Relaxed structures: Sc2InN3

In Sc2InN3, one In atom in 8 was replaced by Mg, Cd or Sn. All runs used one cell of 48 atoms, in which the atoms and the lattice relaxed.

Mg substituting for In in Sc2InN3 (P-3m1), 1 in 8, relaxed in r2SCAN:
{"group": "P3m1", "cell": {"a": 6.453, "c": 15.591}, "sites": [["In", "1c", "2/3", "1/3", 0.3342], ["In", "3d", 0.0001, 0.5, 0.6674], ["In", "3d", 0.1668, 0.3335, 0.3336], ["Mg", "1a", 0, 0, 0.6673], ["N", "1a", 0, 0, 0.4199], ["N", "1a", 0, 0, 0.9178], ["N", "1b", "1/3", "2/3", 0.2444], ["N", "1b", "1/3", "2/3", 0.7555], ["N", "1c", "2/3", "1/3", 0.0823], ["N", "1c", "2/3", "1/3", 0.5802], ["N", "3d", 0.1653, 0.3306, 0.5803], ["N", "3d", 0.1666, 0.3332, 0.0823], ["N", "3d", 0.3307, 0.1654, 0.7554], ["N", "3d", 0.3333, 0.1667, 0.2445], ["N", "3d", 0.5, 0, 0.4198], ["N", "3d", 0.5001, 0.0002, 0.918], ["Sc", "1a", 0, 0, 0.1652], ["Sc", "1b", "1/3", "2/3", 0.5018], ["Sc", "1b", "1/3", "2/3", 0.9983], ["Sc", "1c", "2/3", "1/3", 0.8327], ["Sc", "3d", 0, 0.5, 0.1652], ["Sc", "3d", 0.1652, 0.3304, 0.832], ["Sc", "3d", 0.3302, 0.1651, 0.5028], ["Sc", "3d", 0.3336, 0.1668, 0.9988]]}

Mg substituting for In in Sc2InN3 (P-3m1), 1 in 8, relaxed in PBEsol:
{"group": "P3m1", "cell": {"a": 6.424, "c": 15.488}, "sites": [["In", "1c", "2/3", "1/3", 0.334], ["In", "3d", 0.0001, 0.5, 0.6676], ["In", "3d", 0.1668, 0.3335, 0.3334], ["Mg", "1a", 0, 0, 0.6675], ["N", "1a", 0, 0, 0.4203], ["N", "1a", 0, 0, 0.918], ["N", "1b", "1/3", "2/3", 0.2436], ["N", "1b", "1/3", "2/3", 0.7564], ["N", "1c", "2/3", "1/3", 0.0821], ["N", "1c", "2/3", "1/3", 0.5797], ["N", "3d", 0.1651, 0.3302, 0.58], ["N", "3d", 0.1666, 0.3332, 0.0821], ["N", "3d", 0.3303, 0.1651, 0.7561], ["N", "3d", 0.3333, 0.1667, 0.2437], ["N", "3d", 0.5, 0, 0.4204], ["N", "3d", 0.5001, 0.0003, 0.9182], ["Sc", "1a", 0, 0, 0.1649], ["Sc", "1b", "1/3", "2/3", 0.5019], ["Sc", "1b", "1/3", "2/3", 0.9983], ["Sc", "1c", "2/3", "1/3", 0.8329], ["Sc", "3d", 0.0001, 0.5, 0.1649], ["Sc", "3d", 0.1653, 0.3305, 0.8324], ["Sc", "3d", 0.3303, 0.1652, 0.5027], ["Sc", "3d", 0.3336, 0.1668, 0.9988]]}

Cd substituting for In in Sc2InN3 (P-3m1), 1 in 8, relaxed in r2SCAN:
{"group": "P3m1", "cell": {"a": 6.474, "c": 15.637}, "sites": [["Cd", "1a", 0, 0, 0.6675], ["In", "1c", "2/3", "1/3", 0.3331], ["In", "3d", 0.0002, 0.5001, 0.6673], ["In", "3d", 0.1666, 0.3333, 0.3329], ["N", "1a", 0, 0, 0.4199], ["N", "1a", 0, 0, 0.9179], ["N", "1b", "1/3", "2/3", 0.2441], ["N", "1b", "1/3", "2/3", 0.7549], ["N", "1c", "2/3", "1/3", 0.0826], ["N", "1c", "2/3", "1/3", 0.5807], ["N", "3d", 0.0013, 0.5007, 0.9194], ["N", "3d", 0.1664, 0.3328, 0.0827], ["N", "3d", 0.1705, 0.341, 0.5768], ["N", "3d", 0.333, 0.1665, 0.2442], ["N", "3d", 0.3408, 0.1704, 0.7587], ["N", "3d", 0.5009, 0.0018, 0.4183], ["Sc", "1a", 0, 0, 0.1653], ["Sc", "1b", "1/3", "2/3", 0.4991], ["Sc", "1b", "1/3", "2/3", 0.999], ["Sc", "1c", "2/3", "1/3", 0.8352], ["Sc", "3d", 0.0001, 0.5, 0.1653], ["Sc", "3d", 0.1654, 0.3308, 0.8333], ["Sc", "3d", 0.3307, 0.1653, 0.5016], ["Sc", "3d", 0.3333, 0.1667, 0.9998]]}

Cd substituting for In in Sc2InN3 (P-3m1), 1 in 8, relaxed in PBEsol:
{"group": "P3m1", "cell": {"a": 6.445, "c": 15.528}, "sites": [["Cd", "1a", 0, 0, 0.6677], ["In", "1c", "2/3", "1/3", 0.333], ["In", "3d", 0.0003, 0.5001, 0.6675], ["In", "3d", 0.1666, 0.3332, 0.3327], ["N", "1a", 0, 0, 0.4205], ["N", "1a", 0, 0, 0.918], ["N", "1b", "1/3", "2/3", 0.2433], ["N", "1b", "1/3", "2/3", 0.7557], ["N", "1c", "2/3", "1/3", 0.0824], ["N", "1c", "2/3", "1/3", 0.5803], ["N", "3d", 0.0012, 0.5006, 0.9194], ["N", "3d", 0.1664, 0.3328, 0.0825], ["N", "3d", 0.1703, 0.3406, 0.5765], ["N", "3d", 0.333, 0.1665, 0.2434], ["N", "3d", 0.3403, 0.1702, 0.7594], ["N", "3d", 0.5009, 0.0018, 0.4189], ["Sc", "1a", 0, 0, 0.1649], ["Sc", "1b", "1/3", "2/3", 0.499], ["Sc", "1b", "1/3", "2/3", 0.999], ["Sc", "1c", "2/3", "1/3", 0.8355], ["Sc", "3d", 0.0001, 0.5001, 0.165], ["Sc", "3d", 0.1654, 0.3307, 0.8334], ["Sc", "3d", 0.3305, 0.1653, 0.5018], ["Sc", "3d", 0.3333, 0.1666, 0.9997]]}

Sn substituting for In in Sc2InN3 (P-3m1), 1 in 8, relaxed in r2SCAN:
{"group": "P3m1", "cell": {"a": 6.455, "c": 15.651}, "sites": [["In", "1c", "2/3", "1/3", 0.331], ["In", "3d", 0.0001, 0.5001, 0.6681], ["In", "3d", 0.1665, 0.333, 0.3312], ["N", "1a", 0, 0, 0.4204], ["N", "1a", 0, 0, 0.9168], ["N", "1b", "1/3", "2/3", 0.2467], ["N", "1b", "1/3", "2/3", 0.7538], ["N", "1c", "2/3", "1/3", 0.083], ["N", "1c", "2/3", "1/3", 0.5797], ["N", "3d", 0.0021, 0.5011, 0.4222], ["N", "3d", 0.1622, 0.3245, 0.5827], ["N", "3d", 0.1669, 0.3338, 0.0828], ["N", "3d", 0.324, 0.162, 0.7508], ["N", "3d", 0.3338, 0.1669, 0.2465], ["N", "3d", 0.501, 0.002, 0.9155], ["Sc", "1a", 0, 0, 0.164], ["Sc", "1b", "1/3", "2/3", 0.0008], ["Sc", "1b", "1/3", "2/3", 0.4989], ["Sc", "1c", "2/3", "1/3", 0.837], ["Sc", "3d", 0.1675, 0.3349, 0.837], ["Sc", "3d", 0.333, 0.1665, 0.0003], ["Sc", "3d", 0.3351, 0.1676, 0.4987], ["Sc", "3d", 0.5001, 0.0001, 0.164], ["Sn", "1a", 0, 0, 0.668]]}

Sn substituting for In in Sc2InN3 (P-3m1), 1 in 8, relaxed in PBEsol:
{"group": "P3m1", "cell": {"a": 6.426, "c": 15.555}, "sites": [["In", "1c", "2/3", "1/3", 0.3309], ["In", "3d", 0.0001, 0.5001, 0.6682], ["In", "3d", 0.1665, 0.3331, 0.3311], ["N", "1a", 0, 0, 0.4209], ["N", "1a", 0, 0, 0.917], ["N", "1b", "1/3", "2/3", 0.2459], ["N", "1b", "1/3", "2/3", 0.7547], ["N", "1c", "2/3", "1/3", 0.0828], ["N", "1c", "2/3", "1/3", 0.5792], ["N", "3d", 0.0022, 0.5011, 0.4226], ["N", "3d", 0.1624, 0.3248, 0.5821], ["N", "3d", 0.1669, 0.3338, 0.0827], ["N", "3d", 0.3244, 0.1622, 0.7518], ["N", "3d", 0.3338, 0.1669, 0.2456], ["N", "3d", 0.501, 0.002, 0.9158], ["Sc", "1a", 0, 0, 0.1638], ["Sc", "1b", "1/3", "2/3", 0.0008], ["Sc", "1b", "1/3", "2/3", 0.4993], ["Sc", "1c", "2/3", "1/3", 0.837], ["Sc", "3d", 0.1675, 0.335, 0.8374], ["Sc", "3d", 0.3331, 0.1665, 0.0003], ["Sc", "3d", 0.3353, 0.1676, 0.4985], ["Sc", "3d", 0.5001, 0.0001, 0.1637], ["Sn", "1a", 0, 0, 0.6681]]}
